Relaxed structures: MgCdS2

Biaxial strain was applied to MgCdS2 in the (001) plane. Positive strain is tensile. The atoms and the rest of the lattice relaxed, so that the only stress is the imposed one.

MgCdS2 (P-4m2), relaxed in PBEsol+D3 (GPAW):
{"group": "P-4m2", "cell": {"a": 4.037, "c": 5.64}, "sites": [["Cd", "1a", 0, 0, 0], ["Mg", "1c", 0.5, 0.5, 0.5], ["S", "2g", 0, 0.5, 0.7387]]}

MgCdS2 (P-4m2), +1% biaxial strain in the (001) plane, relaxed in PBEsol (VASP):
{"group": "P-4m2", "cell": {"a": 4.114, "c": 5.606}, "sites": [["Cd", "1a", 0, 0, 0], ["Mg", "1c", 0.5, 0.5, 0.5], ["S", "2g", 0, 0.5, 0.7378]]}

MgCdS2 (P-4m2), +1% biaxial strain in the (001) plane, relaxed in PBEsol+D3 (GPAW):
{"group": "P-4m2", "cell": {"a": 4.077, "c": 5.549}, "sites": [["Cd", "1a", 0, 0, 0], ["Mg", "1c", 0.5, 0.5, 0.5], ["S", "2g", 0, 0.5, 0.7383]]}

MgCdS2 (P-4m2), +2% biaxial strain in the (001) plane, relaxed in PBEsol (VASP):
{"group": "P-4m2", "cell": {"a": 4.154, "c": 5.514}, "sites": [["Cd", "1a", 0, 0, 0], ["Mg", "1c", 0.5, 0.5, 0.5], ["S", "2g", 0, 0.5, 0.7373]]}

MgCdS2 (P-4m2), +2% biaxial strain in the (001) plane, relaxed in PBEsol+D3 (GPAW):
{"group": "P-4m2", "cell": {"a": 4.118, "c": 5.454}, "sites": [["Cd", "1a", 0, 0, 0], ["Mg", "1c", 0.5, 0.5, 0.5], ["S", "2g", 0, 0.5, 0.7378]]}

MgCdS2 (P-4m2), +3% biaxial strain in the (001) plane, relaxed in PBEsol (VASP):
{"group": "P-4m2", "cell": {"a": 4.195, "c": 5.419}, "sites": [["Cd", "1a", 0, 0, 0], ["Mg", "1c", 0.5, 0.5, 0.5], ["S", "2g", 0, 0.5, 0.7368]]}

MgCdS2 (P-4m2), +3% biaxial strain in the (001) plane, relaxed in PBEsol+D3 (GPAW):
{"group": "P-4m2", "cell": {"a": 4.158, "c": 5.355}, "sites": [["Cd", "1a", 0, 0, 0], ["Mg", "1c", 0.5, 0.5, 0.5], ["S", "2g", 0, 0.5, 0.7372]]}

MgCdS2 (P-4m2), +3% biaxial strain in the (001) plane, other dimensions held, relaxed in PBEsol (VASP):
{"group": "P-4m2", "cell": {"a": 4.195, "c": 5.693}, "sites": [["Cd", "1a", 0, 0, 0], ["Mg", "1c", 0.5, 0.5, 0.5], ["S", "2g", 0, 0.5, 0.7388]]}

MgCdS2 (P-4m2), +3% biaxial strain in the (001) plane, other dimensions held, relaxed in PBEsol+D3 (GPAW):
{"group": "P-4m2", "cell": {"a": 4.158, "c": 5.641}, "sites": [["Cd", "1a", 0, 0, 0], ["Mg", "1c", 0.5, 0.5, 0.5], ["S", "2g", 0, 0.5, 0.7393]]}
